Crystal record: V2Re2C3 (C2/m)

This crystal was built from V2Cr2C3 (C2/m) by replacing Cr by Re.

VASP relaxed the cell in r2SCAN, with PBE PAW potentials (C, V_sv, Re), a 520 eV cutoff, Gaussian smearing of 0.1 eV. That geometry also served for RPA@r2SCAN (VASP). A copy was also relaxed with the machine-learned potential PET-OMat-S.

Computing times, on virtual CPUs of a shared AMD EPYC server
Method | k-points | One run
r2SCAN (VASP) | 12×12×7 | not given
r2SCAN (GPAW) | 12×12×7 | 8.2 min on 8 CPUs
mBEEF (VASP) | 12×12×7 | not given
MS2 (VASP) | 12×12×7 | not given
RPA@r2SCAN (VASP) | n/a | not given
PET-OMat-S | n/a | under 1 s on 1 CPU
One run is the wall time to compute the 7-atom cell from scratch, at fixed geometry with those k-points, plus any analysis of its bands, orbitals and charges, which differs between methods. The RPA's time for a cell covers about twenty starts of its program, on the primitive cell and several k-meshes, which count as one run.

The formation energy's elemental references include diamond-cubic C. The RPA's numerical error is about 5 meV per atom in a crystal with a clear gap and 15 in one without, or at times three times that, so it doesn't resolve smaller differences. The density of states is a broadened average over interpolated bands, and can be 20% or more from the value at the Fermi level itself.

data_V2Re2C3
_symmetry_space_group_name_H-M 'C2/m'
_symmetry_Int_Tables_number 12
_cell_length_a 9.747
_cell_length_b 2.89
_cell_length_c 5.112
_cell_angle_alpha 90
_cell_angle_beta 98.88
_cell_angle_gamma 90
loop_
_atom_site_label
_atom_site_fract_x
_atom_site_fract_y
_atom_site_fract_z
C1 0 0 0
C2 0.7434 0 0.248
V1 0.3801 0 0.1463
Re1 0.1122 0 0.3809

At 0 K, PET-OMat-S finds it unstable against strain.

Method | Formation energy (eV/atom) | Volume per atom (Å³) | Density of states at E_F (states/eV per atom)
r2SCAN | −0.183 | 10.16 | 0.46
RPA@r2SCAN | −0.140 | n/a | n/a
PET-OMat-S | −0.126 | 10.31 | n/a

It has no band gap in r2SCAN, and the states at the Fermi level are mainly V d and Re d.